Relaxed structures: CaMgCu

Films of CaMgCu with (100) faces were cut to different thicknesses. Each has the bulk's composition, and bare surfaces. Indices refer to the conventional cell of the ordered crystal (Pbcm). The in-plane lattice was held at the bulk's, and all atoms relaxed.

The (100) surface of CaMgCu (Pbcm), 5.7 Å film, relaxed in PBEsol:
12
Lattice="7.813 0 0 0 6.0015 0 0 0 17.0288" pbc="T T F"
Ca 7.038 1.5 6.615
Ca 4.682 4.501 6.615
Cu 4.224 1.5 7.687
Cu 7.495 4.501 7.687
Mg 1.953 0 7.757
Mg 1.953 3.001 7.757
Mg 5.86 0 9.272
Cu 0.318 1.5 9.342
Mg 5.86 3.001 9.272
Cu 3.589 4.501 9.342
Ca 3.131 1.5 10.414
Ca 0.775 4.501 10.414

The (100) surface of CaMgCu (Pbcm), 5.7 Å film, relaxed in r2SCAN:
12
Lattice="7.857 0 0 0 6.0588 0 0 0 17.0288" pbc="T T F"
Ca 7.101 1.515 6.575
Ca 4.684 4.544 6.575
Cu 4.239 1.515 7.667
Cu 7.546 4.544 7.667
Mg 1.964 0 7.794
Mg 1.964 3.029 7.794
Mg 5.893 0 9.235
Mg 5.893 3.029 9.235
Cu 0.311 1.515 9.362
Cu 3.618 4.544 9.362
Ca 3.173 1.515 10.454
Ca 0.756 4.544 10.454

The (100) surface of CaMgCu (Pbcm), 11.4 Å film, relaxed in PBEsol:
24
Lattice="7.813 0 0 0 6.0015 0 0 0 22.7277" pbc="T T F"
Ca 7.053 1.5 6.588
Ca 4.667 4.501 6.588
Cu 4.229 1.5 7.651
Cu 7.49 4.501 7.651
Mg 1.953 0 7.789
Mg 1.953 3.001 7.789
Mg 5.86 0 9.226
Mg 5.86 3.001 9.226
Cu 0.295 1.5 9.346
Cu 3.612 4.501 9.346
Ca 3.127 1.5 10.515
Ca 0.78 4.501 10.515
Ca 7.033 1.5 12.212
Ca 4.686 4.501 12.212
Cu 4.201 1.5 13.382
Cu 7.518 4.501 13.382
Mg 1.953 0 13.501
Mg 1.953 3.001 13.501
Mg 5.86 0 14.939
Mg 5.86 3.001 14.939
Cu 0.323 1.5 15.077
Cu 3.584 4.501 15.077
Ca 3.146 1.5 16.14
Ca 0.76 4.501 16.14

The (100) surface of CaMgCu (Pbcm), 11.4 Å film, relaxed in r2SCAN:
24
Lattice="7.857 0 0 0 6.0588 0 0 0 22.7277" pbc="T T F"
Ca 7.108 1.515 6.513
Ca 4.678 4.544 6.513
Cu 4.245 1.515 7.6
Cu 7.541 4.544 7.6
Mg 1.964 0 7.77
Mg 1.964 3.029 7.77
Mg 5.893 0 9.169
Mg 5.893 3.029 9.169
Cu 0.288 1.515 9.31
Cu 3.64 4.544 9.31
Ca 3.148 1.515 10.51
Ca 0.78 4.544 10.51
Ca 7.077 1.515 12.218
Ca 4.709 4.544 12.218
Cu 4.217 1.515 13.418
Cu 7.569 4.544 13.418
Mg 1.964 0 13.559
Mg 1.964 3.029 13.559
Mg 5.893 0 14.957
Mg 5.893 3.029 14.957
Cu 0.316 1.515 15.128
Cu 3.612 4.544 15.128
Ca 3.179 1.515 16.215
Ca 0.749 4.544 16.215

The (100) surface of CaMgCu (Pbcm), 17.1 Å film, relaxed in PBEsol:
36
Lattice="7.813 0 0 0 6.0015 0 0 0 28.4266" pbc="T T F"
Ca 7.05 1.5 6.58
Ca 4.67 4.501 6.58
Cu 4.23 1.5 7.648
Cu 7.49 4.501 7.648
Mg 1.953 0 7.779
Mg 1.953 3.001 7.779
Mg 5.86 0 9.223
Mg 5.86 3.001 9.223
Cu 0.294 1.5 9.34
Cu 3.612 4.501 9.34
Ca 3.122 1.5 10.507
Ca 0.784 4.501 10.507
Ca 7.038 1.5 12.198
Ca 4.682 4.501 12.198
Cu 4.201 1.5 13.354
Cu 7.519 4.501 13.354
Mg 1.953 0 13.509
Mg 1.953 3.001 13.509
Mg 5.86 0 14.918
Mg 5.86 3.001 14.918
Cu 0.294 1.5 15.072
Cu 3.612 4.501 15.072
Ca 3.131 1.5 16.228
Ca 0.775 4.501 16.228
Ca 7.029 1.5 17.92
Ca 4.691 4.501 17.92
Cu 4.201 1.5 19.087
Cu 7.519 4.501 19.087
Mg 1.953 0 19.204
Mg 1.953 3.001 19.204
Mg 5.86 0 20.648
Mg 5.86 3.001 20.648
Cu 0.323 1.5 20.779
Cu 3.583 4.501 20.779
Ca 3.143 1.5 21.847
Ca 0.763 4.501 21.847

The (100) surface of CaMgCu (Pbcm), 17.1 Å film, relaxed in r2SCAN:
36
Lattice="7.857 0 0 0 6.0588 0 0 0 28.4266" pbc="T T F"
Ca 7.105 1.515 6.459
Ca 4.68 4.544 6.459
Cu 4.246 1.515 7.552
Cu 7.54 4.544 7.552
Mg 1.964 0 7.719
Mg 1.964 3.029 7.719
Mg 5.893 0 9.121
Mg 5.893 3.029 9.121
Cu 0.289 1.515 9.264
Cu 3.64 4.544 9.264
Ca 3.146 1.515 10.459
Ca 0.783 4.544 10.459
Ca 7.076 1.515 12.162
Ca 4.71 4.544 12.162
Cu 4.214 1.515 13.357
Cu 7.572 4.544 13.357
Mg 1.964 0 13.518
Mg 1.964 3.029 13.518
Mg 5.893 0 14.908
Mg 5.893 3.029 14.908
Cu 0.285 1.515 15.07
Cu 3.643 4.544 15.07
Ca 3.147 1.515 16.265
Ca 0.781 4.544 16.265
Ca 7.074 1.515 17.967
Ca 4.711 4.544 17.967
Cu 4.217 1.515 19.163
Cu 7.568 4.544 19.163
Mg 1.964 0 19.306
Mg 1.964 3.029 19.306
Mg 5.893 0 20.707
Mg 5.893 3.029 20.707
Cu 0.317 1.515 20.875
Cu 3.611 4.544 20.875
Ca 3.177 1.515 21.968
Ca 0.752 4.544 21.968
